Relaxed structures: Sr2TiNbO6

In Sr2TiNbO6, every Ti atom was replaced by Zr, Ru or Hf. Each began in the structure of Sr2TiNbO6, and the atoms and the lattice relaxed within its symmetry.

Sr2ZrNbO6 (P4/mmm), unstable to distortion according to a learned potential, relaxed in PBEsol (GPAW):
{"group": "P4/mmm", "cell": {"a": 4.069, "c": 8.141}, "sites": [["Nb", "1d", 0.5, 0.5, 0.5], ["O", "2e", 0, 0.5, 0.5], ["O", "2f", 0, 0.5, 0], ["O", "2h", 0.5, 0.5, 0.2553], ["Sr", "2g", 0, 0, 0.2526], ["Zr", "1c", 0.5, 0.5, 0]]}

Sr2RuNbO6 (P4/mmm), spin-polarized, unstable to distortion according to a learned potential, relaxed in PBEsol (GPAW):
{"group": "P4/mmm", "cell": {"a": 3.978, "c": 7.866}, "sites": [["Nb", "1d", 0.5, 0.5, 0.5], ["O", "2e", 0, 0.5, 0.5], ["O", "2f", 0, 0.5, 0], ["O", "2h", 0.5, 0.5, 0.2536], ["Ru", "1c", 0.5, 0.5, 0], ["Sr", "2g", 0, 0, 0.2281]]}

Sr2HfNbO6 (P4/mmm), unstable to distortion according to a learned potential, relaxed in PBEsol (GPAW):
{"group": "P4/mmm", "cell": {"a": 4.066, "c": 8.129}, "sites": [["Hf", "1c", 0.5, 0.5, 0], ["Nb", "1d", 0.5, 0.5, 0.5], ["O", "2e", 0, 0.5, 0.5], ["O", "2f", 0, 0.5, 0], ["O", "2h", 0.5, 0.5, 0.2545], ["Sr", "2g", 0, 0, 0.2533]]}

Sr2HfNbO6 (P4/mmm), held on the lattice of Sr2TiNbO6, relaxed in PBEsol (GPAW):
{"group": "P4/mmm", "cell": {"a": 3.959, "c": 7.923}, "sites": [["Hf", "1c", 0.5, 0.5, 0], ["Nb", "1d", 0.5, 0.5, 0.5], ["O", "2e", 0, 0.5, 0.5], ["O", "2f", 0, 0.5, 0], ["O", "2h", 0.5, 0.5, 0.2542], ["Sr", "2g", 0, 0, 0.252]]}
